Relaxed structures: Sc2Se

Films of Sc2Se with (100) faces were cut to different thicknesses. Each has the bulk's composition, and bare surfaces. The in-plane lattice was held at the bulk's, and all atoms relaxed.

Sc2Se (Pnma), relaxed in r2SCAN:
{"group": "Pnma", "cell": {"a": 7.27, "b": 3.569, "c": 9.465}, "sites": [["Sc", "4c", 0.0098, 0.25, 0.8255], ["Sc", "4c", 0.1636, 0.75, 0.5515], ["Se", "4c", 0.1938, 0.25, 0.3292]]}

Sc2Se (Pnma), relaxed in PBEsol:
{"group": "Pnma", "cell": {"a": 7.185, "b": 3.52, "c": 9.354}, "sites": [["Sc", "4c", 0.0124, 0.25, 0.8249], ["Sc", "4c", 0.1656, 0.75, 0.5541], ["Se", "4c", 0.191, 0.25, 0.3318]]}

Sc2Se (Pnma), relaxed in r2SCAN+D3(BJ)-ATM:
{"group": "Pnma", "cell": {"a": 7.234, "b": 3.554, "c": 9.404}, "sites": [["Sc", "4c", 0.0095, 0.25, 0.8262], ["Sc", "4c", 0.1635, 0.75, 0.552], ["Se", "4c", 0.1941, 0.25, 0.3296]]}

The (100) surface of Sc2Se (Pnma), 3.6 Å film, relaxed in r2SCAN:
6
Lattice="3.5689 0 0 0 9.4644 0 0 0 15.7451" pbc="T T F"
Se 2.677 6.149 6.235
Sc 0.892 4.139 6.768
Sc 0.892 7.592 7.571
Sc 2.677 1.873 8.175
Sc 2.677 5.325 8.977
Se 0.892 3.316 9.51

The (100) surface of Sc2Se (Pnma), 3.6 Å film, relaxed in PBEsol:
6
Lattice="3.5198 0 0 0 9.3539 0 0 0 15.7451" pbc="T T F"
Se 2.64 6.097 6.368
Sc 0.88 4.088 6.731
Sc 0.88 7.547 7.693
Sc 2.64 1.807 8.053
Sc 2.64 5.266 9.015
Se 0.88 3.257 9.378

The (100) surface of Sc2Se (Pnma), 3.6 Å film, relaxed in r2SCAN+D3(BJ)-ATM:
6
Lattice="3.554 0 0 0 9.4033 0 0 0 15.7451" pbc="T T F"
Se 2.666 6.125 6.252
Sc 0.889 4.112 6.762
Sc 0.889 7.576 7.586
Sc 2.666 1.827 8.159
Sc 2.666 5.292 8.983
Se 0.889 3.278 9.493

The (100) surface of Sc2Se (Pnma), 7.2 Å film, relaxed in r2SCAN:
12
Lattice="3.5689 0 0 0 9.4644 0 0 0 19.3375" pbc="T T F"
Se 2.677 6.319 6.562
Sc 0.892 4.279 6.721
Sc 2.677 1.724 7.725
Sc 0.892 7.692 7.981
Sc 2.677 5.223 9.181
Se 0.892 3.156 9.254
Se 2.677 7.888 10.083
Sc 0.892 0.491 10.157
Sc 2.677 2.96 11.356
Sc 0.892 6.456 11.613
Sc 2.677 9.011 12.617
Se 0.892 1.587 12.775

The (100) surface of Sc2Se (Pnma), 7.2 Å film, relaxed in PBEsol:
12
Lattice="3.5198 0 0 0 9.3539 0 0 0 19.3375" pbc="T T F"
Se 2.64 6.224 6.586
Sc 0.88 4.202 6.738
Sc 2.64 1.696 7.767
Sc 0.88 7.62 7.992
Sc 2.64 5.183 9.172
Se 0.88 3.137 9.256
Se 2.64 7.814 10.082
Sc 0.88 0.507 10.165
Sc 2.64 2.943 11.345
Sc 0.88 6.373 11.571
Sc 2.64 8.879 12.599
Se 0.88 1.547 12.751

The (100) surface of Sc2Se (Pnma), 7.2 Å film, relaxed in r2SCAN+D3(BJ)-ATM:
12
Lattice="3.554 0 0 0 9.4033 0 0 0 19.3375" pbc="T T F"
Se 2.666 6.285 6.561
Sc 0.889 4.244 6.718
Sc 2.666 1.696 7.732
Sc 0.889 7.655 7.985
Sc 2.666 5.194 9.173
Se 0.889 3.136 9.252
Se 2.666 7.838 10.086
Sc 0.889 0.493 10.165
Sc 2.666 2.953 11.352
Sc 0.889 6.398 11.605
Sc 2.666 8.946 12.619
Se 0.889 1.583 12.776

The (100) surface of Sc2Se (Pnma), 10.8 Å film, relaxed in r2SCAN:
18
Lattice="3.5689 0 0 0 9.4644 0 0 0 22.9299" pbc="T T F"
Se 2.677 6.329 6.534
Sc 0.892 4.281 6.697
Sc 2.677 1.688 7.744
Sc 0.892 7.698 7.974
Sc 2.677 5.209 9.125
Se 0.892 3.139 9.224
Se 2.677 7.879 10.076
Sc 0.892 0.503 10.208
Sc 2.677 2.974 11.335
Sc 0.892 6.49 11.594
Sc 2.677 8.961 12.722
Se 0.892 1.586 12.854
Se 2.677 6.325 13.706
Sc 0.892 4.255 13.805
Sc 2.677 1.767 14.956
Sc 0.892 7.777 15.186
Sc 2.677 5.183 16.233
Se 0.892 3.135 16.396

The (100) surface of Sc2Se (Pnma), 10.8 Å film, relaxed in PBEsol:
18
Lattice="3.5198 0 0 0 9.3539 0 0 0 22.9299" pbc="T T F"
Se 2.64 6.23 6.58
Sc 0.88 4.203 6.734
Sc 2.64 1.656 7.792
Sc 0.88 7.622 8.003
Sc 2.64 5.168 9.147
Se 0.88 3.117 9.24
Se 2.64 7.805 10.09
Sc 0.88 0.515 10.228
Sc 2.64 2.952 11.338
Sc 0.88 6.402 11.592
Sc 2.64 8.839 12.702
Se 0.88 1.549 12.84
Se 2.64 6.237 13.69
Sc 0.88 4.186 13.783
Sc 2.64 1.732 14.927
Sc 0.88 7.697 15.138
Sc 2.64 5.151 16.196
Se 0.88 3.124 16.349

The (100) surface of Sc2Se (Pnma), 10.8 Å film, relaxed in r2SCAN+D3(BJ)-ATM:
18
Lattice="3.554 0 0 0 9.4033 0 0 0 22.9299" pbc="T T F"
Se 2.666 6.296 6.537
Sc 0.889 4.248 6.702
Sc 2.666 1.666 7.758
Sc 0.889 7.661 7.98
Sc 2.666 5.182 9.123
Se 0.889 3.122 9.232
Se 2.666 7.83 10.08
Sc 0.889 0.505 10.217
Sc 2.666 2.971 11.34
Sc 0.889 6.433 11.589
Sc 2.666 8.899 12.713
Se 0.889 1.574 12.85
Se 2.666 6.281 13.698
Sc 0.889 4.221 13.807
Sc 2.666 1.742 14.949
Sc 0.889 7.737 15.172
Sc 2.666 5.155 16.228
Se 0.889 3.107 16.393

The (100) surface of Sc2Se (Pnma), 14.4 Å film, relaxed in r2SCAN:
24
Lattice="3.5689 0 0 0 9.4644 0 0 0 26.5222" pbc="T T F"
Se 2.677 6.337 6.496
Sc 0.892 4.282 6.674
Sc 2.677 1.701 7.734
Sc 0.892 7.7 7.943
Sc 2.677 5.216 9.08
Se 0.892 3.151 9.218
Se 2.677 7.872 10.042
Sc 0.892 0.503 10.177
Sc 2.677 3.031 11.345
Sc 0.892 6.446 11.573
Sc 2.677 8.955 12.648
Se 0.892 1.593 12.804
Se 2.677 6.325 13.718
Sc 0.892 4.222 13.874
Sc 2.677 1.714 14.949
Sc 0.892 7.763 15.177
Sc 2.677 5.235 16.345
Se 0.892 3.14 16.481
Se 2.677 7.883 17.304
Sc 0.892 0.484 17.442
Sc 2.677 2.968 18.579
Sc 0.892 6.434 18.789
Sc 2.677 9.015 19.849
Se 0.892 1.605 20.026

The (100) surface of Sc2Se (Pnma), 14.4 Å film, relaxed in PBEsol:
24
Lattice="3.5198 0 0 0 9.3539 0 0 0 26.5222" pbc="T T F"
Se 2.64 6.238 6.565
Sc 0.88 4.208 6.732
Sc 2.64 1.67 7.799
Sc 0.88 7.624 7.995
Sc 2.64 5.175 9.126
Se 0.88 3.128 9.25
Se 2.64 7.8 10.081
Sc 0.88 0.515 10.218
Sc 2.64 3.001 11.358
Sc 0.88 6.369 11.593
Sc 2.64 8.836 12.664
Se 0.88 1.559 12.806
Se 2.64 6.236 13.716
Sc 0.88 4.159 13.859
Sc 2.64 1.692 14.929
Sc 0.88 7.678 15.164
Sc 2.64 5.192 16.304
Se 0.88 3.123 16.441
Se 2.64 7.805 17.272
Sc 0.88 0.498 17.396
Sc 2.64 2.947 18.527
Sc 0.88 6.347 18.723
Sc 2.64 8.885 19.79
Se 0.88 1.561 19.957

The (100) surface of Sc2Se (Pnma), 14.4 Å film, relaxed in r2SCAN+D3(BJ)-ATM:
24
Lattice="3.554 0 0 0 9.4033 0 0 0 26.5222" pbc="T T F"
Se 2.666 6.304 6.508
Sc 0.889 4.249 6.688
Sc 2.666 1.679 7.755
Sc 0.889 7.663 7.959
Sc 2.666 5.187 9.088
Se 0.889 3.132 9.235
Se 2.666 7.821 10.054
Sc 0.889 0.503 10.195
Sc 2.666 3.022 11.359
Sc 0.889 6.39 11.575
Sc 2.666 8.893 12.648
Se 0.889 1.579 12.812
Se 2.666 6.281 13.711
Sc 0.889 4.191 13.874
Sc 2.666 1.688 14.948
Sc 0.889 7.724 15.164
Sc 2.666 5.204 16.327
Se 0.889 3.12 16.468
Se 2.666 7.833 17.287
Sc 0.889 0.485 17.435
Sc 2.666 2.961 18.563
Sc 0.889 6.381 18.767
Sc 2.666 8.95 19.834
Se 0.889 1.602 20.014
